Relaxed structures: Ta8Pt

Films of Ta8Pt with (100) faces were cut to different thicknesses. Each has the bulk's composition, and bare surfaces. The in-plane lattice was held at the bulk's, and all atoms relaxed.

The (100) surface of Ta8Pt (I4/mmm), 4.8 Å film, relaxed in r2SCAN:
9
Lattice="3.3832 0 0 0 9.6782 0 0 0 16.2375" pbc="T T F"
Ta 0 0 6.675
Ta 0 3.173 6.723
Ta 0 6.505 6.723
Ta 1.692 1.612 8.119
Pt 1.692 4.839 8.119
Ta 1.692 8.066 8.119
Ta 0 3.173 9.514
Ta 0 6.505 9.514
Ta 0 0 9.562

The (100) surface of Ta8Pt (I4/mmm), 4.8 Å film, relaxed in PBEsol:
9
Lattice="3.3568 0 0 0 9.6244 0 0 0 16.2375" pbc="T T F"
Ta 0 0 6.683
Ta 0 3.165 6.716
Ta 0 6.459 6.716
Ta 1.678 1.61 8.119
Pt 1.678 4.812 8.119
Ta 1.678 8.014 8.119
Ta 0 3.165 9.522
Ta 0 6.459 9.522
Ta 0 0 9.554

The (100) surface of Ta8Pt (I4/mmm), 9.6 Å film, relaxed in r2SCAN:
18
Lattice="3.3832 0 0 0 9.6782 0 0 0 21.0497" pbc="T T F"
Ta 0 0 6.635
Ta 0 3.457 6.61
Ta 0 6.222 6.61
Ta 1.692 1.714 7.988
Ta 1.692 7.964 7.988
Pt 1.692 4.839 8.328
Ta 0 0 9.551
Ta 0 3.223 9.764
Ta 0 6.456 9.764
Ta 1.692 1.617 11.286
Ta 1.692 8.062 11.286
Ta 1.692 4.839 11.499
Pt 0 0 12.722
Ta 0 3.125 13.062
Ta 0 6.553 13.062
Ta 1.692 1.383 14.44
Ta 1.692 4.839 14.414
Ta 1.692 8.296 14.44

The (100) surface of Ta8Pt (I4/mmm), 9.6 Å film, relaxed in PBEsol:
18
Lattice="3.3568 0 0 0 9.6244 0 0 0 21.0497" pbc="T T F"
Ta 0 0 6.642
Ta 0 3.403 6.636
Ta 0 6.221 6.636
Ta 1.678 1.69 8.019
Ta 1.678 7.935 8.019
Pt 1.678 4.812 8.31
Ta 0 0 9.579
Ta 0 3.201 9.759
Ta 0 6.423 9.759
Ta 1.678 1.611 11.291
Ta 1.678 8.013 11.291
Ta 1.678 4.812 11.471
Pt 0 0 12.74
Ta 0 3.122 13.031
Ta 0 6.502 13.031
Ta 1.678 1.409 14.414
Ta 1.678 4.812 14.408
Ta 1.678 8.216 14.414

The (100) surface of Ta8Pt (I4/mmm), 14.4 Å film, relaxed in r2SCAN:
27
Lattice="3.3832 0 0 0 9.6782 0 0 0 25.862" pbc="T T F"
Ta 0 0 6.625
Ta 0 3.401 6.593
Ta 0 6.277 6.593
Ta 1.692 1.694 7.984
Ta 1.692 7.984 7.984
Pt 1.692 4.839 8.205
Ta 0 0 9.582
Ta 0 3.208 9.73
Ta 0 6.47 9.73
Ta 1.692 1.599 11.315
Ta 1.692 4.839 11.329
Ta 1.692 8.079 11.315
Pt 0 0 12.931
Ta 0 3.194 12.931
Ta 0 6.484 12.931
Ta 1.692 1.599 14.547
Ta 1.692 4.839 14.533
Ta 1.692 8.079 14.547
Ta 0 3.208 16.132
Ta 0 6.47 16.132
Ta 0 0 16.28
Pt 1.692 4.839 17.657
Ta 1.692 1.694 17.878
Ta 1.692 7.984 17.878
Ta 0 0 19.237
Ta 0 3.401 19.269
Ta 0 6.277 19.269

The (100) surface of Ta8Pt (I4/mmm), 14.4 Å film, relaxed in PBEsol:
27
Lattice="3.3568 0 0 0 9.6244 0 0 0 25.862" pbc="T T F"
Ta 0 0 6.642
Ta 0 3.376 6.616
Ta 0 6.248 6.616
Ta 1.678 1.679 8.017
Ta 1.678 7.945 8.017
Pt 1.678 4.812 8.242
Ta 0 0 9.606
Ta 0 3.192 9.743
Ta 0 6.433 9.743
Ta 1.678 1.59 11.323
Ta 1.678 4.812 11.341
Ta 1.678 8.034 11.323
Pt 0 0 12.931
Ta 0 3.172 12.931
Ta 0 6.452 12.931
Ta 1.678 1.59 14.539
Ta 1.678 4.812 14.521
Ta 1.678 8.034 14.539
Ta 0 3.192 16.119
Ta 0 6.433 16.119
Ta 0 0 16.256
Pt 1.678 4.812 17.62
Ta 1.678 1.679 17.845
Ta 1.678 7.945 17.845
Ta 0 0 19.22
Ta 0 3.376 19.246
Ta 0 6.248 19.246

The (100) surface of Ta8Pt (I4/mmm), 19.2 Å film, relaxed in r2SCAN:
36
Lattice="3.3832 0 0 0 9.6782 0 0 0 30.6742" pbc="T T F"
Ta 0 0 6.612
Ta 0 3.397 6.58
Ta 0 6.281 6.58
Ta 1.692 1.694 7.97
Ta 1.692 7.984 7.97
Pt 1.692 4.839 8.188
Ta 0 0 9.569
Ta 0 3.211 9.718
Ta 0 6.467 9.718
Ta 1.692 1.601 11.299
Ta 1.692 4.839 11.312
Ta 1.692 8.077 11.299
Pt 0 0 12.896
Ta 0 3.204 12.915
Ta 0 6.474 12.915
Ta 1.692 1.613 14.525
Ta 1.692 4.839 14.544
Ta 1.692 8.065 14.525
Ta 0 0 16.13
Ta 0 3.226 16.149
Ta 0 6.452 16.149
Ta 1.692 1.635 17.759
Pt 1.692 4.839 17.778
Ta 1.692 8.043 17.759
Ta 0 0 19.362
Ta 0 3.238 19.375
Ta 0 6.44 19.375
Ta 1.692 1.628 20.956
Ta 1.692 8.05 20.956
Ta 1.692 4.839 21.106
Pt 0 0 22.487
Ta 0 3.145 22.704
Ta 0 6.533 22.704
Ta 1.692 1.442 24.094
Ta 1.692 4.839 24.062
Ta 1.692 8.236 24.094

The (100) surface of Ta8Pt (I4/mmm), 19.2 Å film, relaxed in PBEsol:
36
Lattice="3.3568 0 0 0 9.6244 0 0 0 30.6742" pbc="T T F"
Ta 0 0 6.646
Ta 0 3.374 6.616
Ta 0 6.25 6.616
Ta 1.678 1.681 8.018
Ta 1.678 7.944 8.018
Pt 1.678 4.812 8.244
Ta 0 0 9.609
Ta 0 3.193 9.747
Ta 0 6.432 9.747
Ta 1.678 1.593 11.323
Ta 1.678 4.812 11.339
Ta 1.678 8.032 11.323
Pt 0 0 12.914
Ta 0 3.182 12.93
Ta 0 6.442 12.93
Ta 1.678 1.603 14.53
Ta 1.678 4.812 14.549
Ta 1.678 8.021 14.53
Ta 0 0 16.125
Ta 0 3.209 16.145
Ta 0 6.415 16.145
Ta 1.678 1.63 17.744
Ta 1.678 7.995 17.744
Pt 1.678 4.812 17.76
Ta 0 0 19.335
Ta 0 3.22 19.351
Ta 0 6.405 19.351
Ta 1.678 1.619 20.927
Ta 1.678 8.005 20.927
Ta 1.678 4.812 21.065
Pt 0 0 22.43
Ta 0 3.131 22.656
Ta 0 6.493 22.656
Ta 1.678 4.812 24.028
Ta 1.678 1.438 24.058
Ta 1.678 8.187 24.058
